Relaxed structures: In2CO

In In2CO, every C atom was replaced by Si or Ge. Each began in the structure of In2CO, and the atoms and the lattice relaxed within its symmetry.

In2CO (I-42d), relaxed in r2SCAN (our DFT code):
{"group": "I-42d", "cell": {"a": 5.008, "c": 10.452}, "sites": [["C", "4a", 0, 0, 0], ["In", "8d", 0.236, 0.75, 0.125], ["O", "4b", 0, 0, 0.5]]}

In2CO (I-42d), relaxed in SOGGA (VASP):
{"group": "I-42d", "cell": {"a": 4.981, "c": 10.407}, "sites": [["C", "4a", 0, 0, 0], ["In", "8d", 0.2352, 0.75, 0.125], ["O", "4b", 0, 0, 0.5]]}

In2CO (I-42d), relaxed in HISS (our DFT code):
{"group": "I-42d", "cell": {"a": 4.966, "c": 10.346}, "sites": [["C", "4a", 0, 0, 0], ["In", "8d", 0.2345, 0.75, 0.125], ["O", "4b", 0, 0, 0.5]]}

In2CO (I-42d), relaxed in vdW-DF-cx (SIESTA):
{"group": "I-42d", "cell": {"a": 5.045, "c": 10.504}, "sites": [["C", "4a", 0, 0, 0], ["In", "8d", 0.2338, 0.75, 0.125], ["O", "4b", 0, 0, 0.5]]}

In2SiO (I-42d), relaxed in PBEsol (our DFT code):
{"group": "I-42d", "cell": {"a": 5.437, "c": 11.388}, "sites": [["In", "8d", 0.1987, 0.75, 0.625], ["O", "4b", 0, 0, 0.5], ["Si", "4a", 0, 0, 0]]}

In2SiO (I-42d), relaxed in HSE06 (our DFT code):
{"group": "I-42d", "cell": {"a": 5.446, "c": 11.43}, "sites": [["In", "8d", 0.2004, 0.75, 0.625], ["O", "4b", 0, 0, 0.5], ["Si", "4a", 0, 0, 0]]}

In2SiO (I-42d), relaxed in HISS (our DFT code):
{"group": "I-42d", "cell": {"a": 5.407, "c": 11.381}, "sites": [["In", "8d", 0.2007, 0.75, 0.625], ["O", "4b", 0, 0, 0.5], ["Si", "4a", 0, 0, 0]]}

In2GeO (I-42d), relaxed in SOGGA (VASP):
{"group": "I-42d", "cell": {"a": 5.465, "c": 11.427}, "sites": [["Ge", "4a", 0, 0, 0], ["In", "8d", 0.1915, 0.75, 0.625], ["O", "4b", 0, 0, 0.5]]}

In2GeO (I-42d), relaxed in HSE06 (our DFT code):
{"group": "I-42d", "cell": {"a": 5.496, "c": 11.505}, "sites": [["Ge", "4a", 0, 0, 0], ["In", "8d", 0.1935, 0.75, 0.625], ["O", "4b", 0, 0, 0.5]]}

In2GeO (I-42d), relaxed in HISS (our DFT code):
{"group": "I-42d", "cell": {"a": 5.447, "c": 11.456}, "sites": [["Ge", "4a", 0, 0, 0], ["In", "8d", 0.1951, 0.75, 0.625], ["O", "4b", 0, 0, 0.5]]}

In2GeO (I-42d), relaxed in vdW-DF-cx (SIESTA):
{"group": "I-42d", "cell": {"a": 5.551, "c": 11.637}, "sites": [["Ge", "4a", 0, 0, 0], ["In", "8d", 0.1933, 0.75, 0.625], ["O", "4b", 0, 0, 0.5]]}
